Relaxed structures: La2AgCuSi2

In La2AgCuSi2, every Ag atom was replaced by Cd or In. Each began in the structure of La2AgCuSi2, and the atoms and the lattice relaxed within its symmetry.

La2AgCuSi2 (P-6m2), relaxed in r2SCAN (our DFT code):
{"group": "P-6m2", "cell": {"a": 4.356, "c": 8.27}, "sites": [["Ag", "1d", "1/3", "2/3", 0.5], ["Cu", "1a", 0, 0, 0], ["La", "2i", "2/3", "1/3", 0.2443], ["Si", "1b", 0, 0, 0.5], ["Si", "1c", "1/3", "2/3", 0]]}

La2AgCuSi2 (P-6m2), relaxed in PBEsol (our DFT code):
{"group": "P-6m2", "cell": {"a": 4.317, "c": 8.097}, "sites": [["Ag", "1d", "1/3", "2/3", 0.5], ["Cu", "1a", 0, 0, 0], ["La", "2i", "2/3", "1/3", 0.2435], ["Si", "1b", 0, 0, 0.5], ["Si", "1c", "1/3", "2/3", 0]]}

La2AgCuSi2 (P-6m2), relaxed in LDA (Quantum ESPRESSO):
{"group": "P-6m2", "cell": {"a": 4.27, "c": 8.067}, "sites": [["Ag", "1d", "1/3", "2/3", 0.5], ["Cu", "1a", 0, 0, 0], ["La", "2i", "2/3", "1/3", 0.2431], ["Si", "1b", 0, 0, 0.5], ["Si", "1c", "1/3", "2/3", 0]]}

La2AgCuSi2 (P-6m2), relaxed in SCAN (VASP):
{"group": "P-6m2", "cell": {"a": 4.331, "c": 8.262}, "sites": [["Ag", "1d", "1/3", "2/3", 0.5], ["Cu", "1a", 0, 0, 0], ["La", "2i", "2/3", "1/3", 0.2441], ["Si", "1b", 0, 0, 0.5], ["Si", "1c", "1/3", "2/3", 0]]}

La2AgCuSi2 (P-6m2), relaxed in MS-PBEl (VASP):
{"group": "P-6m2", "cell": {"a": 4.348, "c": 8.243}, "sites": [["Ag", "1d", "1/3", "2/3", 0.5], ["Cu", "1a", 0, 0, 0], ["La", "2i", "2/3", "1/3", 0.2436], ["Si", "1b", 0, 0, 0.5], ["Si", "1c", "1/3", "2/3", 0]]}

La2AgCuSi2 (P-6m2), relaxed in HSE06 (our DFT code):
{"group": "P-6m2", "cell": {"a": 4.39, "c": 8.138}, "sites": [["Ag", "1d", "1/3", "2/3", 0.5], ["Cu", "1a", 0, 0, 0], ["La", "2i", "2/3", "1/3", 0.2453], ["Si", "1b", 0, 0, 0.5], ["Si", "1c", "1/3", "2/3", 0]]}

La2AgCuSi2 (P-6m2), relaxed in vdW-DF-cx (SIESTA):
{"group": "P-6m2", "cell": {"a": 4.364, "c": 8.055}, "sites": [["Ag", "1d", "1/3", "2/3", 0.5], ["Cu", "1a", 0, 0, 0], ["La", "2i", "2/3", "1/3", 0.2439], ["Si", "1b", 0, 0, 0.5], ["Si", "1c", "1/3", "2/3", 0]]}

La2CdCuSi2 (P-6m2), relaxed in PBEsol (our DFT code):
{"group": "P-6m2", "cell": {"a": 4.32, "c": 8.329}, "sites": [["Cd", "1d", "1/3", "2/3", 0.5], ["Cu", "1a", 0, 0, 0], ["La", "2i", "2/3", "1/3", 0.2339], ["Si", "1b", 0, 0, 0.5], ["Si", "1c", "1/3", "2/3", 0]]}

La2CdCuSi2 (P-6m2), relaxed in LDA (Quantum ESPRESSO):
{"group": "P-6m2", "cell": {"a": 4.275, "c": 8.275}, "sites": [["Cd", "1d", "1/3", "2/3", 0.5], ["Cu", "1a", 0, 0, 0], ["La", "2i", "2/3", "1/3", 0.234], ["Si", "1b", 0, 0, 0.5], ["Si", "1c", "1/3", "2/3", 0]]}

La2CdCuSi2 (P-6m2), relaxed in SCAN (VASP):
{"group": "P-6m2", "cell": {"a": 4.324, "c": 8.58}, "sites": [["Cd", "1d", "1/3", "2/3", 0.5], ["Cu", "1a", 0, 0, 0], ["La", "2i", "2/3", "1/3", 0.2336], ["Si", "1b", 0, 0, 0.5], ["Si", "1c", "1/3", "2/3", 0]]}

La2CdCuSi2 (P-6m2), relaxed in MS-PBEl (VASP):
{"group": "P-6m2", "cell": {"a": 4.348, "c": 8.516}, "sites": [["Cd", "1d", "1/3", "2/3", 0.5], ["Cu", "1a", 0, 0, 0], ["La", "2i", "2/3", "1/3", 0.2336], ["Si", "1b", 0, 0, 0.5], ["Si", "1c", "1/3", "2/3", 0]]}

La2CdCuSi2 (P-6m2), relaxed in HSE06 (our DFT code):
{"group": "P-6m2", "cell": {"a": 4.378, "c": 8.426}, "sites": [["Cd", "1d", "1/3", "2/3", 0.5], ["Cu", "1a", 0, 0, 0], ["La", "2i", "2/3", "1/3", 0.234], ["Si", "1b", 0, 0, 0.5], ["Si", "1c", "1/3", "2/3", 0]]}

La2CdCuSi2 (P-6m2), relaxed in vdW-DF-cx (SIESTA):
{"group": "P-6m2", "cell": {"a": 4.37, "c": 8.257}, "sites": [["Cd", "1d", "1/3", "2/3", 0.5], ["Cu", "1a", 0, 0, 0], ["La", "2i", "2/3", "1/3", 0.2344], ["Si", "1b", 0, 0, 0.5], ["Si", "1c", "1/3", "2/3", 0]]}

La2InCuSi2 (P-6m2), unstable to distortion according to a learned potential, relaxed in PBEsol (our DFT code):
{"group": "P-6m2", "cell": {"a": 4.296, "c": 8.532}, "sites": [["Cu", "1a", 0, 0, 0], ["In", "1d", "1/3", "2/3", 0.5], ["La", "2i", "2/3", "1/3", 0.2305], ["Si", "1b", 0, 0, 0.5], ["Si", "1c", "1/3", "2/3", 0]]}

La2InCuSi2 (P-6m2), unstable to distortion according to a learned potential, relaxed in SCAN (VASP):
{"group": "P-6m2", "cell": {"a": 4.307, "c": 8.74}, "sites": [["Cu", "1a", 0, 0, 0], ["In", "1d", "1/3", "2/3", 0.5], ["La", "2i", "2/3", "1/3", 0.2296], ["Si", "1b", 0, 0, 0.5], ["Si", "1c", "1/3", "2/3", 0]]}

La2InCuSi2 (P-6m2), unstable to distortion according to a learned potential, relaxed in MS-PBEl (VASP):
{"group": "P-6m2", "cell": {"a": 4.329, "c": 8.683}, "sites": [["Cu", "1a", 0, 0, 0], ["In", "1d", "1/3", "2/3", 0.5], ["La", "2i", "2/3", "1/3", 0.23], ["Si", "1b", 0, 0, 0.5], ["Si", "1c", "1/3", "2/3", 0]]}

La2InCuSi2 (P-6m2), unstable to distortion according to a learned potential, relaxed in HSE06 (our DFT code):
{"group": "P-6m2", "cell": {"a": 4.331, "c": 8.714}, "sites": [["Cu", "1a", 0, 0, 0], ["In", "1d", "1/3", "2/3", 0.5], ["La", "2i", "2/3", "1/3", 0.2303], ["Si", "1b", 0, 0, 0.5], ["Si", "1c", "1/3", "2/3", 0]]}

La2InCuSi2 (P-6m2), unstable to distortion according to a learned potential, relaxed in vdW-DF-cx (SIESTA):
{"group": "P-6m2", "cell": {"a": 4.339, "c": 8.489}, "sites": [["Cu", "1a", 0, 0, 0], ["In", "1d", "1/3", "2/3", 0.5], ["La", "2i", "2/3", "1/3", 0.2311], ["Si", "1b", 0, 0, 0.5], ["Si", "1c", "1/3", "2/3", 0]]}

La2InCuSi2 (P-6m2), held on the lattice of La2AgCuSi2, relaxed in r2SCAN (our DFT code):
{"group": "P-6m2", "cell": {"a": 4.357, "c": 8.267}, "sites": [["Cu", "1a", 0, 0, 0], ["In", "1d", "1/3", "2/3", 0.5], ["La", "2i", "2/3", "1/3", 0.2311], ["Si", "1b", 0, 0, 0.5], ["Si", "1c", "1/3", "2/3", 0]]}

La2InCuSi2 (P-6m2), held on the lattice of La2AgCuSi2, relaxed in PBEsol (our DFT code):
{"group": "P-6m2", "cell": {"a": 4.317, "c": 8.097}, "sites": [["Cu", "1a", 0, 0, 0], ["In", "1d", "1/3", "2/3", 0.5], ["La", "2i", "2/3", "1/3", 0.2317], ["Si", "1b", 0, 0, 0.5], ["Si", "1c", "1/3", "2/3", 0]]}

La2InCuSi2 (P-6m2), held on the lattice of La2AgCuSi2, relaxed in SCAN (VASP):
{"group": "P-6m2", "cell": {"a": 4.331, "c": 8.262}, "sites": [["Cu", "1a", 0, 0, 0], ["In", "1d", "1/3", "2/3", 0.5], ["La", "2i", "2/3", "1/3", 0.2312], ["Si", "1b", 0, 0, 0.5], ["Si", "1c", "1/3", "2/3", 0]]}

La2InCuSi2 (P-6m2), held on the lattice of La2AgCuSi2, relaxed in MS-PBEl (VASP):
{"group": "P-6m2", "cell": {"a": 4.348, "c": 8.243}, "sites": [["Cu", "1a", 0, 0, 0], ["In", "1d", "1/3", "2/3", 0.5], ["La", "2i", "2/3", "1/3", 0.2315], ["Si", "1b", 0, 0, 0.5], ["Si", "1c", "1/3", "2/3", 0]]}

La2InCuSi2 (P-6m2), held on the lattice of La2AgCuSi2, relaxed in HSE06 (our DFT code):
{"group": "P-6m2", "cell": {"a": 4.391, "c": 8.137}, "sites": [["Cu", "1a", 0, 0, 0], ["In", "1d", "1/3", "2/3", 0.5], ["La", "2i", "2/3", "1/3", 0.232], ["Si", "1b", 0, 0, 0.5], ["Si", "1c", "1/3", "2/3", 0]]}

La2InCuSi2 (P-6m2), held on the lattice of La2AgCuSi2, relaxed in vdW-DF-cx (SIESTA):
{"group": "P-6m2", "cell": {"a": 4.363, "c": 8.054}, "sites": [["Cu", "1a", 0, 0, 0], ["In", "1d", "1/3", "2/3", 0.5], ["La", "2i", "2/3", "1/3", 0.2324], ["Si", "1b", 0, 0, 0.5], ["Si", "1c", "1/3", "2/3", 0]]}
